Relaxed structures: AuO2F6

Hydrostatic pressure was applied to AuO2F6. The atoms and the lattice relaxed at each pressure.

AuO2F6 (P-1), relaxed in optB88-vdW (SIESTA):
{"group": "P-1", "cell": {"a": 4.75, "b": 4.958, "c": 5.038, "alpha": 93.54, "beta": 98.75, "gamma": 104.6}, "sites": [["Au", "1a", 0, 0, 0], ["F", "2i", 0.0423, 0.6656, 0.7957], ["F", "2i", 0.2093, 0.9206, 0.3408], ["F", "2i", 0.3783, 0.2292, 0.9315], ["O", "2i", 0.3826, 0.4597, 0.5319]]}

AuO2F6 (P-1), at 2 GPa, relaxed in rev-vdW-DF2 (VASP):
{"group": "P-1", "cell": {"a": 4.703, "b": 4.87, "c": 4.969, "alpha": 92.56, "beta": 99.05, "gamma": 103.94}, "sites": [["Au", "1a", 0, 0, 0], ["F", "2i", 0.0485, 0.6694, 0.8006], ["F", "2i", 0.2071, 0.9163, 0.3421], ["F", "2i", 0.374, 0.2277, 0.931], ["O", "2i", 0.3812, 0.4649, 0.5301]]}

AuO2F6 (P-1), at 2 GPa, relaxed in optB88-vdW (SIESTA):
{"group": "P-1", "cell": {"a": 4.683, "b": 4.855, "c": 4.93, "alpha": 93.37, "beta": 99.31, "gamma": 103.85}, "sites": [["Au", "1a", 0, 0, 0], ["F", "2i", 0.0461, 0.6591, 0.7948], ["F", "2i", 0.2121, 0.9196, 0.3513], ["F", "2i", 0.3831, 0.2301, 0.9354], ["O", "2i", 0.382, 0.4631, 0.5335]]}

AuO2F6 (P-1), at 4 GPa, relaxed in r2SCAN+D3(BJ) (VASP):
{"group": "P-1", "cell": {"a": 4.589, "b": 4.751, "c": 4.859, "alpha": 92.39, "beta": 99.28, "gamma": 103.81}, "sites": [["Au", "1a", 0, 0, 0], ["F", "2i", 0.0461, 0.6628, 0.7991], ["F", "2i", 0.2061, 0.9113, 0.3483], ["F", "2i", 0.3821, 0.2285, 0.9346], ["O", "2i", 0.3806, 0.462, 0.5315]]}

AuO2F6 (P-1), at 4 GPa, relaxed in rev-vdW-DF2 (VASP):
{"group": "P-1", "cell": {"a": 4.646, "b": 4.786, "c": 4.88, "alpha": 92.68, "beta": 99.57, "gamma": 103.38}, "sites": [["Au", "1a", 0, 0, 0], ["F", "2i", 0.0512, 0.6633, 0.7995], ["F", "2i", 0.2105, 0.917, 0.3507], ["F", "2i", 0.3779, 0.2286, 0.9341], ["O", "2i", 0.3807, 0.4678, 0.5315]]}

AuO2F6 (P-1), at 8 GPa, relaxed in r2SCAN+D3(BJ) (VASP) (doubtful: two programs disagree under rev-vdW-DF2):
{"group": "P-1", "cell": {"a": 4.505, "b": 4.652, "c": 4.746, "alpha": 92.72, "beta": 99.46, "gamma": 103.25}, "sites": [["Au", "1a", 0, 0, 0], ["F", "2i", 0.0493, 0.6547, 0.7971], ["F", "2i", 0.2091, 0.9123, 0.3581], ["F", "2i", 0.3887, 0.2297, 0.9384], ["O", "2i", 0.3795, 0.4596, 0.5326]]}

AuO2F6 (P-1), at 8 GPa, relaxed in rev-vdW-DF2 (VASP) (doubtful: two programs disagree under rev-vdW-DF2):
{"group": "P-1", "cell": {"a": 4.511, "b": 4.683, "c": 4.785, "alpha": 93.12, "beta": 98.64, "gamma": 103.09}, "sites": [["Au", "1a", 0, 0, 0], ["F", "2i", 0.0547, 0.6546, 0.7953], ["F", "2i", 0.209, 0.9149, 0.3563], ["F", "2i", 0.3899, 0.2309, 0.9368], ["O", "2i", 0.3781, 0.4521, 0.5299]]}
